Computed properties of In2TeS (Fdd2)

In2TeS was modelled from In2TeS (Pmn21; itself made from InS by substitution) by rearranging the S and Te atoms into a pattern of space group Cc.

How was it computed?
We optimised the atoms and lattice with plane-wave PBE in VASP, keeping the symmetry. We then ran the hybrid HSE06@PBE (GPAW) on the result.

Computing times, on virtual CPUs of a shared server
Method | k-points | One run
PBE (VASP) | 4×4×4 | not given
HSE06@PBE (GPAW) | 2×2×2 | 6.2 min on 6 CPUs
One run is the wall time to compute the 16-atom cell from scratch, at fixed geometry with those k-points, plus any analysis of its bands, orbitals and charges, which differs between methods.

The HSE06@PBE k-mesh misses a band edge, which was reached by a step of 0.42 eV along the PBE bands. Spin-orbit coupling is left out of the properties listed below, though the crystal holds Te. The formation energy's elemental references include the S8 molecule.

Where are the atoms?
The crystal is orthorhombic (Fdd2). Its primitive cell in POSCAR format:
In2TeS
1.0
-4.2479 5.2994 0
-4.2479 -5.2994 0
4.2479 0 11.0658
S Te In
4 4 8
Direct
0.9141 0.7594 0.1672
0.7594 0.9141 0.6672
0.3422 0.9969 0.8328
0.9969 0.3422 0.3328
0.4149 0.2171 0.1388
0.2171 0.4149 0.6388
0.8283 0.5261 0.8612
0.5261 0.8283 0.3612
0.1186 0.9691 0.6212
0.6438 0.507 0.6167
0.0979 0.7474 0.3788
0.6403 0.2771 0.3833
0.7474 0.0979 0.8788
0.2771 0.6403 0.8833
0.507 0.6438 0.1167
0.9691 0.1186 0.1212

What does the calculation predict?
Method | Band gap (eV) | Formation energy (eV/atom) | Volume per atom (Å³)
PBE | 0.97 | −0.374 | 31.14
HSE06@PBE | 1.46 | n/a | n/a

In PBE the gap is indirect; the valence edge is mainly Te p and S p; the conduction edge is mainly In s and S p. The machine-learned potential PET-MAD-S 1.6 disagrees on the formation energy, giving −0.544 eV/atom.

What is known of its stability?
At 0 K, the machine-learned potential PET-MAD-S 1.6 finds no imaginary vibration in a supercell of 64 atoms.